In3V3N8 (Pm)

The starting structure is that of Si3N4 (P6_3/m), with Si replaced by equal parts of In and V in one ordered arrangement.

PBE: plane-wave DFT (VASP), gave the structure
PET-OMAD-S: machine-learned potential, relaxed for itself

Computing times, on virtual CPUs of a shared server
Method | k-points | One run
PBE (VASP) | 4×8×4 | 4.2 min on 4 CPUs
PET-OMAD-S | n/a | under 1 s on 1 CPU
One run is the wall time to compute the 14-atom cell from scratch, at fixed geometry with those k-points, plus any analysis of its bands, orbitals and charges, which differs between methods.

In PBE, the conduction edge lies off the points of symmetry and was only roughly located, which at times puts the electron mass 10% or more off.

The crystal is monoclinic (Pm). Its primitive cell in fractional coordinates:
a, b, c = 8.963, 3.339, 8.142 Å; α, β, γ = 90°, 120.67°, 90°
N 0.2982 0 0.6553
N 0.6915 0.5 0.3067
N 0.0173 0 0.7269
N 0.3114 0.5 0.9657
N 0.6128 0.5 0.6087
N 0.2782 0 0.3015
N 0.0287 0.5 0.3368
N 0.7326 0 0.0472
V 0.2438 0 0.8444
V 0.146 0 0.3969
V 0.7876 0.5 0.1712
In 0.4307 0.5 0.2866
In 0.8526 0.5 0.6153
In 0.5686 0 0.7367

V has 4 N at 1.71 to 1.90 Å.

Property | Method and value
Band gap (eV) | PBE gives 1.30
Formation energy (eV/atom) | PBE gives −0.235, PET-OMAD-S gives −0.329
Volume per atom (Å³) | PBE gives 14.97, PET-OMAD-S gives 14.49
Harmonic-mean electron mass (m_e) | PBE gives 1.346

In PBE the gap is nearly direct; the valence edge is mainly N p; the conduction edge is mainly V d. In GPAW, PBE gives a formation energy of −0.180 eV/atom.

At 0 K, PET-OMAD-S finds it unstable against strain.